Relaxed structures: InSc3O6

The amount of Zn in InSc3O6 was varied, by putting it in place of one Sc atom (site 1 of 3) in cells of 30 and 20 atoms. In each cell the atoms and the lattice relaxed.

Zn substituting for Sc (site 1 of 3) in InSc3O6 (Cm), 11.1% Zn, spin-polarized, relaxed in r2SCAN (VASP):
30
Lattice="1.6137 -3.1894 -6.6459 5.9135 4.8049 -0.3321 5.9036 -4.7917 -0.3208" pbc="T T T"
O 9.86 -4.65 -6.17
O 9.814 -1.591 -6.115
Sc 11.571 -3.201 -6.008
O 3.943 -3.298 -5.822
Sc 5.669 -4.767 -5.693
Sc 5.501 -1.582 -5.709
O 6.817 -3.135 -5.577
O 6.817 -0.038 -5.57
O 6.949 -6.389 -5.537
Sc 8.743 0.019 -4.959
Sc 8.741 -3.199 -4.945
Zn 2.74 -1.599 -4.323
O 4.727 -1.578 -3.759
O 4.91 -4.796 -3.74
O 4.903 1.601 -3.731
O 8.513 -4.734 -3.578
O 8.572 -1.579 -3.63
O 8.527 1.548 -3.594
Sc 10.6 -1.577 -2.793
Sc 4.658 -3.215 -2.424
Sc 4.651 0.035 -2.401
O 6.519 -3.16 -1.75
O 6.52 0.003 -1.731
O 6.526 3.194 -1.684
In 7.843 -1.581 -1.608
In 7.834 1.601 -1.568
O 9.679 0.044 -1.494
O 3.744 -1.624 -1.16
In 1.881 0.009 -1.237
O 3.689 1.598 -1.174

Zn substituting for Sc (site 1 of 3) in InSc3O6 (Cm), 11.1% Zn, spin-polarized, relaxed in PBEsol (VASP):
30
Lattice="1.5988 -3.1701 -6.6061 5.9055 4.7811 -0.3213 5.8905 -4.7617 -0.3092" pbc="T T T"
O 9.832 -4.627 -6.105
O 9.793 -1.575 -6.058
Sc 11.548 -3.169 -5.959
O 3.923 -3.263 -5.77
Sc 5.654 -4.745 -5.653
Sc 5.496 -1.57 -5.66
O 6.905 -6.349 -5.516
O 6.8 -3.118 -5.538
O 6.801 -0.032 -5.525
Sc 8.718 -3.181 -4.905
Sc 8.721 0.03 -4.914
Zn 2.737 -1.589 -4.338
O 4.888 -4.765 -3.712
O 4.745 -1.569 -3.724
O 4.889 1.596 -3.705
O 8.552 -1.567 -3.602
O 8.512 1.543 -3.559
O 8.498 -4.699 -3.548
Sc 10.569 -1.562 -2.761
Sc 4.635 -3.191 -2.404
Sc 4.633 0.035 -2.387
O 6.492 -3.141 -1.729
O 6.492 0.005 -1.699
O 6.497 3.181 -1.651
In 7.828 -1.571 -1.579
O 9.654 0.038 -1.471
In 7.815 1.596 -1.546
In 1.88 0.006 -1.226
O 3.686 1.596 -1.16
O 3.727 -1.604 -1.146

Zn substituting for Sc (site 1 of 3) in InSc3O6 (Cm), 16.7% Zn, spin-polarized, relaxed in r2SCAN (VASP):
20
Lattice="-5.8913 -1.6238 0.3413 0.022 6.4096 -0.017 1.6226 0.0229 -6.6653" pbc="T T T"
O -1.893 1.732 -5.539
O -1.914 4.737 -5.515
Sc -0.371 0.011 -5.392
Sc -0.206 3.217 -5.384
O 0.945 4.867 -5.306
O 1.014 1.562 -5.191
Sc -3.026 3.219 -4.357
Zn -3.163 -0.03 -3.99
O -1.156 -0.002 -3.44
O -0.966 3.214 -3.424
O -3.269 1.663 -2.975
O -3.245 4.728 -2.937
Sc -1.234 1.644 -2.13
Sc -1.222 4.778 -2.111
O -5.272 -0.025 -1.092
O -5.258 3.197 -1.068
In -3.976 1.58 -0.938
O -2.087 3.197 -0.866
In -3.959 4.79 -0.913
O -2.209 0.01 -0.84

Zn substituting for Sc (site 1 of 3) in InSc3O6 (Cm), 16.7% Zn, spin-polarized, relaxed in PBEsol (VASP):
20
Lattice="-5.8939 -1.6441 0.3366 0.0531 6.371 -0.0452 1.6105 0.0602 -6.6188" pbc="T T T"
O -1.88 1.755 -5.51
O -1.933 4.767 -5.473
Sc -0.356 0.051 -5.352
Sc -0.192 3.213 -5.358
O 0.958 4.856 -5.29
O 1 1.58 -5.187
Sc -3.024 3.194 -4.336
Zn -3.136 -0.06 -4.04
O -1.123 0.005 -3.414
O -0.959 3.202 -3.415
O -3.252 1.639 -2.983
O -3.221 4.689 -2.936
Sc -1.234 1.642 -2.125
Sc -1.216 4.768 -2.117
O -5.283 -0.044 -1.084
O -5.259 3.149 -1.066
In -3.964 1.539 -0.953
O -2.084 3.187 -0.867
In -3.94 4.73 -0.928
O -2.206 0.007 -0.838
